Relaxed structures: VCo2NiSi2

Biaxial strain was applied to VCo2NiSi2 in the (001) plane. Positive strain is tensile. Indices refer to the conventional cell of the ordered crystal (Pmc21). The atoms and the rest of the lattice relaxed, so that the only stress is the imposed one.

VCo2NiSi2 (Pmc21), +0.8% biaxial strain in the (001) plane, spin-polarized, relaxed in PBE (VASP):
{"group": "Pmc2_1", "cell": {"a": 3.617, "b": 6.824, "c": 5.78}, "sites": [["Co", "2a", 0, 0.1928, 0.1481], ["Co", "2b", 0.5, 0.3097, 0.8467], ["Ni", "2b", 0.5, 0.0808, 0.4738], ["Si", "2a", 0, 0.116, 0.7669], ["Si", "2b", 0.5, 0.369, 0.2339], ["V", "2a", 0, 0.4269, 0.5306]]}

VCo2NiSi2 (Pmc21), +1.6% biaxial strain in the (001) plane, spin-polarized, relaxed in PBE (VASP):
{"group": "Pmc2_1", "cell": {"a": 3.645, "b": 6.878, "c": 5.723}, "sites": [["Co", "2a", 0, 0.1933, 0.1498], ["Co", "2b", 0.5, 0.3097, 0.8448], ["Ni", "2b", 0.5, 0.0782, 0.473], ["Si", "2a", 0, 0.1164, 0.7648], ["Si", "2b", 0.5, 0.3683, 0.2352], ["V", "2a", 0, 0.4288, 0.5323]]}

VCo2NiSi2 (Pmc21), +2.4% biaxial strain in the (001) plane, spin-polarized, relaxed in PBE (VASP):
{"group": "Pmc2_1", "cell": {"a": 3.674, "b": 6.932, "c": 5.656}, "sites": [["Co", "2a", 0, 0.1934, 0.1517], ["Co", "2b", 0.5, 0.3097, 0.8426], ["Ni", "2b", 0.5, 0.0743, 0.4719], ["Si", "2a", 0, 0.1174, 0.7618], ["Si", "2b", 0.5, 0.3667, 0.2374], ["V", "2a", 0, 0.4324, 0.5346]]}

VCo2NiSi2 (Pmc21), +2.4% biaxial strain in the (001) plane, other dimensions held, spin-polarized, relaxed in PBE (VASP):
{"group": "Pmc2_1", "cell": {"a": 3.674, "b": 6.932, "c": 5.833}, "sites": [["Co", "2a", 0, 0.1928, 0.1489], ["Co", "2b", 0.5, 0.3096, 0.8464], ["Ni", "2b", 0.5, 0.0805, 0.4733], ["Si", "2a", 0, 0.117, 0.767], ["Si", "2b", 0.5, 0.3686, 0.2334], ["V", "2a", 0, 0.4284, 0.531]]}
